Monoclinic InB3SbAs3 from first principles

InB3SbAs3 was derived from InGa3Sb4 (Pm; itself made from GaSb by substitution) by replacing 75% of the Sb by As in an ordered pattern, then replacing Ga by B.

How was it computed?
The geometry is from r2SCAN (our DFT code, 500 eV cutoff) under symmetry constraints. Values from PBEsol (our DFT code) and the machine-learned potential MACE-MPA-0 follow a separate relaxation.

Computing times, on virtual CPUs of a shared Intel Xeon server
Method | k-points | One run
r2SCAN (our DFT code) | 6×10×6 | 3.4 min on 1 CPU
PBEsol (our DFT code) | 6×10×6 | 3.2 min on 1 CPU
LAK (VASP) | 6×10×6 | not given
TASK (VASP) | 6×10×6 | not given
HISS (our DFT code) | 6×10×6 | 2.5 min on 6 CPUs
HSE06 (our DFT code) | 6×10×6 | 1.9 min on 8 CPUs
MACE-MPA-0 | n/a | under 1 s on 1 CPU
One run is the wall time to compute the 8-atom cell from scratch, at fixed geometry with those k-points, plus any analysis of its bands, orbitals and charges, which differs between methods.

The density of states is a broadened average over interpolated bands, and can be 20% or more from the value at the Fermi level itself.

Where are the atoms?
The crystal is monoclinic, Pm (No. 6), with a = 6.155 Å, b = 3.626 Å, c = 6.460 Å, β = 90.3°. Its sites are B 1a (0.485, 0, 0.171), 1b (0.492, 1/2, 0.663), 1a (0.030, 0, 0.833); In 1b (0.981, 1/2, 0.337); As 1a (0.152, 0, 0.125), 1b (0.569, 1/2, 0.340), 1b (0.149, 1/2, 0.697); Sb 1a (0.641, 0, 0.834).

What is known of its stability?
At 0 K, r2SCAN finds no imaginary vibration at the zone centre. In r2SCAN it is unstable against its elements.

What does the calculation predict?
Formation energy (eV/atom): r2SCAN gives 0.155, PBEsol gives 0.232, MACE-MPA-0 gives 0.245
Volume per atom (Å³): r2SCAN gives 18.02, PBEsol gives 17.71, MACE-MPA-0 gives 18.35
Bulk modulus (GPa): MACE-MPA-0 gives 83
Density of states at E_F (states/eV per atom): r2SCAN gives 0.02, PBEsol gives 0.06
Highest phonon at Γ (cm⁻¹): r2SCAN gives 659, MACE-MPA-0 gives 431

It has no band gap in r2SCAN.